Relaxed structures: TlGaTe2

In TlGaTe2, a fraction x of the Tl atoms was replaced by Na. Every composition used one cell of 8 atoms with 2 of these sites, and the atoms and the lattice relaxed.

TlGaTe2 (I4/mcm), relaxed in WC (GPAW):
{"group": "I4/mcm", "cell": {"a": 8.331, "c": 6.76}, "sites": [["Ga", "4b", 0, 0.5, 0.25], ["Te", "8h", 0.1742, 0.3258, 0], ["Tl", "4a", 0, 0, 0.25]]}

TlGaTe2 (I4/mcm), relaxed in vdW-DF-cx (SIESTA):
{"group": "I4/mcm", "cell": {"a": 8.397, "c": 6.864}, "sites": [["Ga", "4b", 0, 0.5, 0.25], ["Te", "8h", 0.1745, 0.3255, 0.5], ["Tl", "4a", 0, 0, 0.25]]}

NaTlGa2Te4 (I422), relaxed in WC (GPAW):
{"group": "I422", "cell": {"a": 8.199, "c": 6.769}, "sites": [["Ga", "4c", 0, 0.5, 0], ["Na", "2a", 0, 0, 0], ["Te", "8j", 0.1767, 0.3233, 0.25], ["Tl", "2b", 0, 0, 0.5]]}

NaTlGa2Te4 (I422), relaxed in r2SCAN (GPAW):
{"group": "I422", "cell": {"a": 8.399, "c": 6.859}, "sites": [["Ga", "4c", 0, 0.5, 0], ["Na", "2a", 0, 0, 0], ["Te", "8j", 0.17, 0.33, 0.25], ["Tl", "2b", 0, 0, 0.5]]}

NaTlGa2Te4 (I422), relaxed in vdW-DF-cx (SIESTA):
{"group": "I422", "cell": {"a": 8.252, "c": 6.851}, "sites": [["Ga", "4c", 0, 0.5, 0], ["Na", "2a", 0, 0, 0], ["Te", "8j", 0.1776, 0.3224, 0.25], ["Tl", "2b", 0, 0, 0.5]]}

NaGaTe2 (I4/mcm), relaxed in vdW-DF-cx (SIESTA):
{"group": "I4/mcm", "cell": {"a": 8.133, "c": 6.838}, "sites": [["Ga", "4b", 0, 0.5, 0.25], ["Na", "4a", 0, 0, 0.25], ["Te", "8h", 0.1799, 0.3201, 0.5]]}
